Relaxed structures: Sr2CrNbO6

In Sr2CrNbO6, one O atom in 18 (5-fold site) was replaced by N, F or S. All runs used one cell of 30 atoms, in which the atoms and the lattice relaxed.

Sr2CrNbO6 (C2/m), spin-polarized, not the ground state, relaxed in r2SCAN:
{"group": "C2/m", "cell": {"a": 9.647, "b": 5.568, "c": 5.588, "beta": 125.38}, "sites": [["Cr", "2a", 0, 0, 0], ["Nb", "2d", 0, 0.5, 0.5], ["O", "4i", 0.2497, 0, 0.2862], ["O", "8j", 0.0187, 0.2496, 0.7689], ["Sr", "4i", 0.2497, 0.5, 0.2486]]}

Sr2CrNbO6 (C2/m), spin-polarized, not the ground state, relaxed in PBEsol:
{"group": "C2/m", "cell": {"a": 9.584, "b": 5.531, "c": 5.554, "beta": 125.39}, "sites": [["Cr", "2a", 0, 0, 0], ["Nb", "2d", 0, 0.5, 0.5], ["O", "4i", 0.2485, 0, 0.2872], ["O", "8j", 0.0198, 0.2484, 0.7712], ["Sr", "4i", 0.2495, 0.5, 0.2482]]}

N substituting for O (5-fold site) in Sr2CrNbO6 (C2/m), 1 in 18, spin-polarized, not the ground state, relaxed in r2SCAN:
30
Lattice="-3.2427 0 4.5492 6.402 0 4.5589 -1.5796 8.3427 -4.554" pbc="T T T"
O 0.689 6.951 -1.2
O -1.698 5.551 -0.996
Cr 0.002 5.567 -0.002
O 1.703 5.576 0.992
Sr 1.595 2.733 1.135
Sr -3.227 5.61 1.13
O -0.7 1.372 1.219
O -0.695 4.159 1.197
O -0.716 6.938 1.197
O 4.122 6.97 1.224
Nb 3.217 0 2.307
Nb -1.62 2.788 2.273
Nb 3.203 5.555 2.278
O -2.529 4.184 3.326
O 2.293 4.159 3.331
Sr -0.025 0 3.431
O -2.523 1.39 3.362
O 2.269 1.391 3.354
Sr 4.804 2.795 3.411
Sr -0.018 5.547 3.406
O 2.3 6.953 3.367
N 4.777 0 3.573
O -0.118 2.791 3.558
Cr 6.313 0 4.519
Cr 1.582 2.775 4.552
O -1.557 0 5.536
O 3.282 2.767 5.546
Sr 3.161 0 5.721
O 0.863 1.405 5.751
O 0.885 4.184 5.751

N substituting for O (5-fold site) in Sr2CrNbO6 (C2/m), 1 in 18, spin-polarized, not the ground state, relaxed in PBEsol:
30
Lattice="-3.2163 0 4.5146 6.3585 0 4.5303 -1.5711 8.2925 -4.5225" pbc="T T T"
O 0.7 4.171 -1.213
O 0.663 6.895 -1.191
O -1.678 5.501 -0.982
Cr -0.002 5.532 -0.005
O 1.675 5.541 0.974
Sr 1.595 2.697 1.134
Sr -3.192 5.595 1.126
O -0.694 1.366 1.207
O -0.683 4.141 1.177
O -0.723 6.876 1.172
O 4.093 6.927 1.215
Nb 3.235 0 2.33
Nb -1.607 2.77 2.253
Nb 3.18 5.522 2.261
O -2.506 1.385 3.339
O 2.234 1.398 3.332
O 2.271 4.121 3.31
O 2.281 6.907 3.347
Sr -0.012 0 3.419
Sr 4.777 2.775 3.39
Sr -0.01 5.518 3.382
N 4.735 0 3.543
O -0.106 2.792 3.54
Cr 6.31 0 4.514
Cr 1.569 2.76 4.518
O -1.554 0 5.483
O 3.246 2.752 5.497
Sr 3.141 0 5.689
O 0.849 1.417 5.695
O 0.888 4.151 5.7

F substituting for O (5-fold site) in Sr2CrNbO6 (C2/m), 1 in 18, spin-polarized, not the ground state, relaxed in r2SCAN:
30
Lattice="-3.2433 0 4.5507 6.4454 0 4.5905 -1.6011 8.3575 -4.5706" pbc="T T T"
O 0.697 4.185 -1.211
O 0.726 6.98 -1.205
O -1.72 5.609 -0.979
Cr 0.012 5.583 0.01
O 1.727 5.563 0.982
Sr 1.593 2.858 1.147
Sr -3.251 5.499 1.127
O -0.688 1.376 1.205
O -0.696 4.186 1.218
O 4.157 6.981 1.225
O -0.656 6.978 1.267
Nb -1.624 2.772 2.275
Nb 3.22 5.585 2.295
O -2.588 1.374 3.315
O 2.256 6.984 3.334
Sr -0.017 0 3.374
O 2.327 1.377 3.366
Sr 4.837 2.865 3.439
O 2.298 4.172 3.36
Sr -0.007 5.492 3.419
O -0.119 2.748 3.591
F 4.726 0 3.67
Cr -3.19 0 4.573
Cr 1.613 2.775 4.581
O -1.522 0 5.49
O 3.328 2.794 5.553
Sr 3.181 0 5.724
O 0.945 1.379 5.838
O 0.905 4.171 5.789
Nb -0.117 0 6.757

F substituting for O (5-fold site) in Sr2CrNbO6 (C2/m), 1 in 18, spin-polarized, not the ground state, relaxed in PBEsol:
30
Lattice="-3.2232 0 4.5202 6.4025 0 4.5576 -1.5896 8.2997 -4.5389" pbc="T T T"
O 0.69 4.164 -1.2
O 0.713 6.926 -1.194
O -1.703 5.568 -0.965
Cr 0.013 5.546 0.01
O 1.71 5.527 0.968
Sr 1.583 2.839 1.138
Sr -3.23 5.461 1.119
O -0.675 1.362 1.196
O -0.685 4.162 1.204
O 4.138 6.938 1.214
O -0.65 6.923 1.254
Nb -1.613 2.753 2.258
Nb 3.2 5.547 2.277
O -2.577 1.36 3.297
O 2.303 1.374 3.345
O 2.28 4.136 3.339
O 2.236 6.94 3.315
Sr -0.017 0 3.351
Sr 4.807 2.853 3.414
Sr -0.006 5.447 3.395
O -0.114 2.732 3.574
F 4.686 0 3.651
Cr -3.166 0 4.545
Cr 1.603 2.754 4.548
O -1.518 0 5.446
O 3.3 2.773 5.507
Sr 3.153 0 5.688
O 0.904 4.138 5.743
O 0.94 1.376 5.793
Nb -0.118 0 6.713

S substituting for O (5-fold site) in Sr2CrNbO6 (C2/m), 1 in 18, spin-polarized, not the ground state, relaxed in r2SCAN:
30
Lattice="-3.2605 0 4.5613 6.6842 0 4.7469 -1.7119 8.3379 -4.6541" pbc="T T T"
O 0.527 6.942 -1.353
O -1.795 5.464 -1.007
Cr -0.036 5.568 -0.043
Sr -3.303 5.465 1.071
O 1.828 5.628 1.051
Sr 1.669 2.873 1.164
O -0.678 4.164 1.202
O -0.759 6.943 1.187
O -0.496 1.417 1.34
O 4.476 6.921 1.433
Nb 3.151 0 2.267
Nb -1.6 2.746 2.26
Nb 3.372 5.592 2.353
O 2.239 1.396 3.301
O -2.531 4.179 3.319
Sr 0.036 0 3.445
O -2.468 1.382 3.368
O 2.441 4.159 3.411
Sr 0.043 5.433 3.416
Sr 5.015 2.905 3.508
O 2.505 6.956 3.461
O -0.083 2.874 3.647
S 4.831 0 3.944
Cr 1.676 2.77 4.611
Cr -3.099 0 4.655
O -1.409 0 5.471
O 3.54 2.71 5.705
O 0.953 1.395 5.842
O 1.033 4.174 5.856
Sr 3.132 0 6.076

S substituting for O (5-fold site) in Sr2CrNbO6 (C2/m), 1 in 18, spin-polarized, not the ground state, relaxed in PBEsol:
30
Lattice="-3.2431 0 4.5324 6.6301 0 4.7036 -1.6935 8.2779 -4.618" pbc="T T T"
O 0.519 6.884 -1.338
O -1.781 5.428 -0.986
Cr -0.029 5.528 -0.04
O 1.807 5.585 1.022
Sr -3.282 5.429 1.068
Sr 1.655 2.849 1.153
O -0.666 4.139 1.193
O -0.742 6.885 1.184
O -0.488 1.4 1.323
O 4.448 6.878 1.409
Nb -1.593 2.729 2.244
Nb 3.134 0 2.251
Nb 3.344 5.549 2.33
O -2.47 1.365 3.345
O 2.213 1.393 3.28
O -2.527 4.155 3.297
Sr 0.036 0 3.416
O 2.409 4.123 3.383
Sr 0.041 5.396 3.392
O 2.466 6.913 3.43
Sr 4.978 2.882 3.478
O -0.088 2.85 3.632
S 4.787 0 3.929
Cr -3.083 0 4.62
Cr 1.665 2.75 4.578
O -1.403 0 5.419
O 3.5 2.693 5.64
O 0.951 1.393 5.802
O 1.028 4.139 5.811
Sr 3.094 0 6.04
